Relaxed structures: ZrSnSe4

Sheets with different numbers of (010) layers were taken from layered ZrSnSe4, stacked as in the bulk. Indices refer to the conventional cell of the ordered crystal (Cmc21). Each sheet stands free in vacuum, and its atoms and in-plane lattice relaxed.

ZrSnSe4 (Cmc21), relaxed in rVV10:
{"group": "Cmc2_1", "cell": {"a": 3.866, "b": 15.368, "c": 11.082}, "sites": [["Se", "4a", 0, 0.1031, 0.2545], ["Se", "4a", 0, 0.23, 0.5646], ["Se", "4a", 0, 0.4072, 0.3307], ["Se", "4a", 0, 0.4856, 0.519], ["Sn", "4a", 0, 0.2816, 0.7996], ["Zr", "4a", 0, 0.1459, 0.0012]]}

A sheet of ZrSnSe4 (Cmc21), 1 layer, relaxed in r2SCAN+D3(BJ):
12
Lattice="3.8039 0 0 0 10.856 0 0 0 20.2392" pbc="T T F"
Se 1.902 5.253 6.558
Se 1.902 7.297 7.718
Se 0 2.62 7.859
Zr 0 5.439 8.538
Sn 1.902 2.167 9.601
Se 0 10.122 9.845
Se 1.902 4.694 10.394
Sn 0 7.595 10.638
Zr 1.902 0.011 11.701
Se 1.902 8.048 12.381
Se 0 1.869 12.521
Se 0 10.681 13.682

A sheet of ZrSnSe4 (Cmc21), 1 layer, relaxed in rVV10:
12
Lattice="3.8498 0 0 0 11.0469 0 0 0 20.2392" pbc="T T F"
Se 1.925 5.342 6.518
Se 1.925 7.429 7.709
Se 0 2.689 7.784
Zr 0 5.525 8.522
Sn 1.925 2.191 9.571
Se 0 10.3 9.837
Se 1.925 4.777 10.402
Sn 0 7.714 10.668
Zr 1.925 0.002 11.718
Se 0 1.905 12.53
Se 1.925 8.213 12.455
Se 0 10.866 13.721

A sheet of ZrSnSe4 (Cmc21), 2 layers, relaxed in r2SCAN+D3(BJ):
24
Lattice="3.8075 0 0 0 10.8629 0 0 0 27.9167" pbc="T T F"
Se 1.904 5.238 6.546
Se 1.904 7.29 7.692
Se 0 2.62 7.854
Zr 0 5.437 8.523
Sn 1.904 2.173 9.595
Se 0 10.142 9.813
Se 1.904 4.702 10.389
Sn 0 7.61 10.589
Zr 1.904 0.007 11.679
Se 1.904 8.075 12.318
Se 0 1.857 12.488
Se 0 10.686 13.671
Se 0 5.255 14.246
Se 0 7.289 15.428
Se 1.904 2.644 15.599
Zr 1.904 5.438 16.238
Sn 0 2.178 17.328
Se 1.904 10.134 17.528
Se 0 4.711 18.103
Sn 1.904 7.605 18.322
Zr 0 0.005 19.393
Se 0 8.052 20.063
Se 1.904 1.859 20.225
Se 1.904 10.669 21.371

A sheet of ZrSnSe4 (Cmc21), 2 layers, relaxed in rVV10:
24
Lattice="3.858 0 0 0 11.0652 0 0 0 27.9167" pbc="T T F"
Se 1.929 5.319 6.502
Se 1.929 7.42 7.668
Se 0 2.691 7.789
Zr 0 5.527 8.501
Sn 1.929 2.207 9.577
Se 0 10.344 9.805
Se 1.929 4.8 10.398
Sn 0 7.745 10.6
Zr 1.929 11.061 11.701
Se 1.929 8.25 12.373
Se 0 1.89 12.507
Se 0 10.876 13.723
Se 0 5.344 14.194
Se 0 7.423 15.409
Se 1.929 2.717 15.543
Zr 1.929 5.528 16.216
Sn 0 2.213 17.317
Se 1.929 10.332 17.519
Se 0 4.811 18.111
Sn 1.929 7.739 18.34
Zr 0 11.059 19.415
Se 0 8.224 20.128
Se 1.929 1.887 20.249
Se 1.929 10.852 21.414

A sheet of ZrSnSe4 (Cmc21), 3 layers, relaxed in r2SCAN+D3(BJ):
36
Lattice="3.8086 0 0 0 10.8622 0 0 0 35.5942" pbc="T T F"
Se 1.904 5.235 6.532
Se 1.904 7.288 7.677
Se 0 2.619 7.842
Zr 0 5.435 8.509
Sn 1.904 2.172 9.583
Se 0 10.141 9.802
Se 1.904 4.702 10.375
Sn 0 7.609 10.575
Zr 1.904 0.006 11.668
Se 1.904 8.073 12.304
Se 0 1.856 12.478
Se 0 10.683 13.659
Se 0 5.244 14.231
Se 0 7.282 15.405
Se 1.904 2.644 15.589
Zr 1.904 5.434 16.222
Sn 0 2.183 17.317
Se 1.904 10.147 17.497
Se 0 4.715 18.097
Sn 1.904 7.614 18.277
Zr 0 0.003 19.372
Se 0 8.075 20.005
Se 1.904 1.851 20.189
Se 1.904 10.675 21.363
Se 1.904 5.252 21.935
Se 1.904 7.287 23.116
Se 0 2.642 23.29
Zr 0 5.437 23.927
Sn 1.904 2.177 25.019
Se 0 10.133 25.219
Se 1.904 4.71 25.793
Sn 0 7.604 26.011
Zr 1.904 0.004 27.085
Se 1.904 8.05 27.752
Se 0 1.857 27.917
Se 0 10.666 29.063

A sheet of ZrSnSe4 (Cmc21), 3 layers, relaxed in rVV10:
36
Lattice="3.8614 0 0 0 11.0732 0 0 0 35.5942" pbc="T T F"
Se 1.931 5.314 6.502
Se 1.931 7.418 7.66
Se 0 2.692 7.797
Zr 0 5.528 8.499
Sn 1.931 2.211 9.584
Se 0 10.355 9.806
Se 1.931 4.806 10.397
Sn 0 7.754 10.591
Zr 1.931 11.067 11.703
Se 1.931 8.255 12.364
Se 0 1.885 12.514
Se 0 10.876 13.724
Se 0 5.328 14.177
Se 0 7.416 15.378
Se 1.931 2.72 15.541
Zr 1.931 5.528 16.197
Sn 0 2.226 17.315
Se 1.931 10.364 17.487
Se 0 4.828 18.107
Sn 1.931 7.762 18.279
Zr 0 11.065 19.397
Se 0 8.256 20.053
Se 1.931 1.879 20.216
Se 1.931 10.865 21.418
Se 1.931 5.34 21.87
Se 1.931 7.422 23.08
Se 0 2.718 23.23
Zr 0 5.53 23.891
Sn 1.931 2.217 25.003
Se 0 10.343 25.197
Se 1.931 4.818 25.788
Sn 0 7.748 26.01
Zr 1.931 11.065 27.095
Se 1.931 8.228 27.798
Se 0 1.881 27.934
Se 0 10.85 29.093
